Relaxed structures: C6H4ClNO

Hydrostatic pressure was applied to C6H4ClNO. The atoms and the lattice relaxed at each pressure.

C6H4ClNO (P21), relaxed in r2SCAN+D4:
{"group": "P2_1", "cell": {"a": 7.22, "b": 3.755, "c": 11.421, "beta": 102.68}, "sites": [["C", "2a", 0.1717, 0.4329, 0.712], ["C", "2a", 0.2689, 0.287, 0.8198], ["C", "2a", 0.2748, 0.5538, 0.6312], ["C", "2a", 0.4313, 0.8795, 0.2316], ["C", "2a", 0.4664, 0.2583, 0.8491], ["C", "2a", 0.4725, 0.5268, 0.6595], ["Cl", "2a", 0.1403, 0.1379, 0.9215], ["H", "2a", 0.0188, 0.4544, 0.6927], ["H", "2a", 0.2049, 0.6727, 0.5469], ["H", "2a", 0.278, 0.8614, 0.2117], ["H", "2a", 0.4625, 0.6414, 0.0664], ["N", "2a", 0.4331, 0.1642, 0.427], ["O", "2a", 0.26, 0.1664, 0.4001]]}

C6H4ClNO (P21), at 0.5 GPa, relaxed in r2SCAN+D3(BJ) (doubtful):
{"group": "P2_1", "cell": {"a": 6.609, "b": 3.785, "c": 11.475, "beta": 104.06}, "sites": [["C", "2a", 0.1325, 0.3443, 0.6994], ["C", "2a", 0.2408, 0.515, 0.6267], ["C", "2a", 0.2418, 0.2302, 0.812], ["C", "2a", 0.4357, 0.9429, 0.2201], ["C", "2a", 0.4558, 0.5628, 0.6667], ["C", "2a", 0.4571, 0.2747, 0.8531], ["Cl", "2a", 0.1059, 0.0353, 0.9063], ["H", "2a", 0.0339, 0.8041, 0.3291], ["H", "2a", 0.1621, 0.6122, 0.5389], ["H", "2a", 0.2692, 0.9863, 0.191], ["H", "2a", 0.4626, 0.6802, 0.0589], ["N", "2a", 0.4465, 0.2498, 0.4117], ["O", "2a", 0.2593, 0.2988, 0.3737]]}

C6H4ClNO (P21), at 0.5 GPa, relaxed in rVV10 (doubtful: it relaxed to a cell whose proportions differ from the given one's by over 8%):
{"group": "P2_1", "cell": {"a": 7.095, "b": 3.644, "c": 11.308, "beta": 103.62}, "sites": [["C", "2a", 0.1619, 0.4221, 0.7099], ["C", "2a", 0.2635, 0.2778, 0.8209], ["C", "2a", 0.2653, 0.5534, 0.6282], ["C", "2a", 0.4299, 0.8885, 0.2286], ["C", "2a", 0.4669, 0.2597, 0.8529], ["C", "2a", 0.4692, 0.534, 0.6589], ["Cl", "2a", 0.1317, 0.1186, 0.9232], ["H", "2a", 0.0046, 0.4363, 0.6886], ["H", "2a", 0.1908, 0.6746, 0.5421], ["H", "2a", 0.2721, 0.8768, 0.2065], ["H", "2a", 0.4576, 0.6447, 0.06], ["N", "2a", 0.4349, 0.1693, 0.4291], ["O", "2a", 0.2553, 0.1809, 0.4005]]}

C6H4ClNO (P21), at 0.5 GPa, relaxed in r2SCAN+D4:
{"group": "P2_1", "cell": {"a": 6.616, "b": 3.811, "c": 11.487, "beta": 103.83}, "sites": [["C", "2a", 0.1331, 0.3445, 0.6998], ["C", "2a", 0.2415, 0.5149, 0.6273], ["C", "2a", 0.2421, 0.2304, 0.812], ["C", "2a", 0.4359, 0.9431, 0.2202], ["C", "2a", 0.4559, 0.5627, 0.667], ["C", "2a", 0.4569, 0.2753, 0.8528], ["Cl", "2a", 0.1063, 0.0352, 0.9061], ["H", "2a", 0.0329, 0.8043, 0.3285], ["H", "2a", 0.1632, 0.6119, 0.5397], ["H", "2a", 0.2698, 0.9864, 0.1912], ["H", "2a", 0.4633, 0.681, 0.0595], ["N", "2a", 0.4465, 0.2494, 0.4113], ["O", "2a", 0.2598, 0.2977, 0.3737]]}

C6H4ClNO (P21), at 0.5 GPa, relaxed in HSE06+D3(BJ):
{"group": "P2_1", "cell": {"a": 6.457, "b": 3.974, "c": 11.647, "beta": 103.21}, "sites": [["C", "2a", 0.1259, 0.326, 0.7032], ["C", "2a", 0.2353, 0.4989, 0.6329], ["C", "2a", 0.2353, 0.2269, 0.8145], ["C", "2a", 0.4406, 0.963, 0.2142], ["C", "2a", 0.4504, 0.5669, 0.6741], ["C", "2a", 0.4515, 0.2908, 0.8564], ["Cl", "2a", 0.0992, 0.0248, 0.9054], ["H", "2a", 0.0411, 0.77, 0.3268], ["H", "2a", 0.1571, 0.5815, 0.5453], ["H", "2a", 0.2734, 0.0208, 0.1841], ["H", "2a", 0.4679, 0.7078, 0.0565], ["N", "2a", 0.4533, 0.254, 0.4034], ["O", "2a", 0.2652, 0.3053, 0.3681]]}

C6H4ClNO (P21), at 1 GPa, relaxed in r2SCAN+D3(BJ) (doubtful):
{"group": "P2_1", "cell": {"a": 6.596, "b": 3.731, "c": 11.325, "beta": 104.63}, "sites": [["C", "2a", 0.1303, 0.348, 0.6983], ["C", "2a", 0.2383, 0.5216, 0.6251], ["C", "2a", 0.2412, 0.2274, 0.8123], ["C", "2a", 0.4351, 0.9384, 0.2197], ["C", "2a", 0.4548, 0.5646, 0.6657], ["C", "2a", 0.4578, 0.268, 0.854], ["Cl", "2a", 0.105, 0.0307, 0.9072], ["H", "2a", 0.0371, 0.8114, 0.3304], ["H", "2a", 0.1581, 0.6251, 0.5366], ["H", "2a", 0.2676, 0.9784, 0.1901], ["H", "2a", 0.4606, 0.6683, 0.057], ["N", "2a", 0.4468, 0.2537, 0.413], ["O", "2a", 0.2585, 0.3011, 0.3736]]}

C6H4ClNO (P21), at 1 GPa, relaxed in rVV10:
{"group": "P2_1", "cell": {"a": 6.69, "b": 3.699, "c": 11.28, "beta": 105.33}, "sites": [["C", "2a", 0.1306, 0.3542, 0.6965], ["C", "2a", 0.2386, 0.5253, 0.6226], ["C", "2a", 0.2403, 0.2315, 0.8125], ["C", "2a", 0.4361, 0.9334, 0.219], ["C", "2a", 0.4549, 0.5622, 0.6643], ["C", "2a", 0.4564, 0.2666, 0.8554], ["Cl", "2a", 0.103, 0.0377, 0.9084], ["H", "2a", 0.0365, 0.8228, 0.3332], ["H", "2a", 0.1584, 0.6309, 0.5327], ["H", "2a", 0.2687, 0.9672, 0.1883], ["H", "2a", 0.4621, 0.6656, 0.0541], ["N", "2a", 0.4449, 0.2452, 0.4151], ["O", "2a", 0.2558, 0.294, 0.3733]]}

C6H4ClNO (P21), at 1 GPa, relaxed in r2SCAN+D4:
{"group": "P2_1", "cell": {"a": 6.6, "b": 3.746, "c": 11.348, "beta": 104.51}, "sites": [["C", "2a", 0.1305, 0.3478, 0.6986], ["C", "2a", 0.2386, 0.5207, 0.6255], ["C", "2a", 0.2412, 0.228, 0.8121], ["C", "2a", 0.4355, 0.9388, 0.22], ["C", "2a", 0.4547, 0.5641, 0.6659], ["C", "2a", 0.4575, 0.269, 0.8537], ["Cl", "2a", 0.1052, 0.0317, 0.907], ["H", "2a", 0.0366, 0.8111, 0.3301], ["H", "2a", 0.1587, 0.6234, 0.5371], ["H", "2a", 0.2681, 0.9792, 0.1905], ["H", "2a", 0.4612, 0.6699, 0.0576], ["N", "2a", 0.4471, 0.2529, 0.4127], ["O", "2a", 0.2591, 0.3002, 0.3737]]}

C6H4ClNO (P21), at 1 GPa, relaxed in HSE06+D3(BJ):
{"group": "P2_1", "cell": {"a": 6.495, "b": 3.876, "c": 11.462, "beta": 104.21}, "sites": [["C", "2a", 0.1263, 0.3354, 0.7013], ["C", "2a", 0.2357, 0.5097, 0.6305], ["C", "2a", 0.2369, 0.2256, 0.8143], ["C", "2a", 0.4376, 0.9515, 0.2141], ["C", "2a", 0.4522, 0.5675, 0.6728], ["C", "2a", 0.4544, 0.2781, 0.857], ["Cl", "2a", 0.1001, 0.025, 0.9061], ["H", "2a", 0.0418, 0.7877, 0.3291], ["H", "2a", 0.1564, 0.6018, 0.5419], ["H", "2a", 0.2692, 0.0015, 0.1833], ["H", "2a", 0.4639, 0.686, 0.0548], ["N", "2a", 0.4513, 0.2598, 0.4044], ["O", "2a", 0.2629, 0.3071, 0.3671]]}

C6H4ClNO (P21), at 1.5 GPa, relaxed in r2SCAN+D3(BJ) (doubtful):
{"group": "P2_1", "cell": {"a": 6.589, "b": 3.68, "c": 11.226, "beta": 105.23}, "sites": [["C", "2a", 0.1281, 0.3512, 0.6974], ["C", "2a", 0.2359, 0.5253, 0.6235], ["C", "2a", 0.2403, 0.2263, 0.8124], ["C", "2a", 0.435, 0.9344, 0.2196], ["C", "2a", 0.4536, 0.5648, 0.6647], ["C", "2a", 0.4582, 0.2629, 0.8547], ["Cl", "2a", 0.104, 0.0298, 0.908], ["H", "2a", 0.0402, 0.8179, 0.3316], ["H", "2a", 0.1544, 0.6331, 0.5343], ["H", "2a", 0.2665, 0.9719, 0.1896], ["H", "2a", 0.4591, 0.6596, 0.0556], ["N", "2a", 0.4475, 0.2551, 0.4141], ["O", "2a", 0.2588, 0.3043, 0.3731]]}

C6H4ClNO (P21), at 1.5 GPa, relaxed in rVV10:
{"group": "P2_1", "cell": {"a": 6.675, "b": 3.653, "c": 11.2, "beta": 105.9}, "sites": [["C", "2a", 0.1294, 0.3568, 0.6957], ["C", "2a", 0.2371, 0.5292, 0.6214], ["C", "2a", 0.2404, 0.2301, 0.8126], ["C", "2a", 0.4348, 0.9293, 0.2188], ["C", "2a", 0.4547, 0.5631, 0.6638], ["C", "2a", 0.4578, 0.2614, 0.856], ["Cl", "2a", 0.1028, 0.0369, 0.909], ["H", "2a", 0.0387, 0.8282, 0.3343], ["H", "2a", 0.1555, 0.6387, 0.531], ["H", "2a", 0.2664, 0.9602, 0.1878], ["H", "2a", 0.4592, 0.6567, 0.053], ["N", "2a", 0.4448, 0.2486, 0.4155], ["O", "2a", 0.2549, 0.2974, 0.3725]]}

C6H4ClNO (P21), at 1.5 GPa, relaxed in r2SCAN+D4:
{"group": "P2_1", "cell": {"a": 6.591, "b": 3.694, "c": 11.24, "beta": 105.12}, "sites": [["C", "2a", 0.1286, 0.3511, 0.6976], ["C", "2a", 0.2363, 0.525, 0.6239], ["C", "2a", 0.2405, 0.2267, 0.8123], ["C", "2a", 0.4351, 0.9346, 0.2198], ["C", "2a", 0.4537, 0.5645, 0.6649], ["C", "2a", 0.4581, 0.2636, 0.8544], ["Cl", "2a", 0.1044, 0.0301, 0.9078], ["H", "2a", 0.0396, 0.8176, 0.3312], ["H", "2a", 0.155, 0.6323, 0.5349], ["H", "2a", 0.2667, 0.9723, 0.1898], ["H", "2a", 0.4593, 0.6607, 0.0561], ["N", "2a", 0.4476, 0.2548, 0.4139], ["O", "2a", 0.259, 0.3033, 0.3732]]}

C6H4ClNO (P21), at 1.5 GPa, relaxed in HSE06+D3(BJ):
{"group": "P2_1", "cell": {"a": 6.493, "b": 3.798, "c": 11.386, "beta": 105.11}, "sites": [["C", "2a", 0.123, 0.3376, 0.6998], ["C", "2a", 0.2323, 0.5117, 0.6284], ["C", "2a", 0.2351, 0.2253, 0.8142], ["C", "2a", 0.4381, 0.9486, 0.2138], ["C", "2a", 0.4501, 0.5671, 0.6717], ["C", "2a", 0.4541, 0.2749, 0.8579], ["Cl", "2a", 0.0984, 0.0257, 0.9067], ["H", "2a", 0.0464, 0.792, 0.3312], ["H", "2a", 0.1517, 0.6061, 0.5387], ["H", "2a", 0.2686, 0.9969, 0.1822], ["H", "2a", 0.4628, 0.6803, 0.0529], ["N", "2a", 0.4533, 0.2611, 0.4057], ["O", "2a", 0.2641, 0.3093, 0.3666]]}
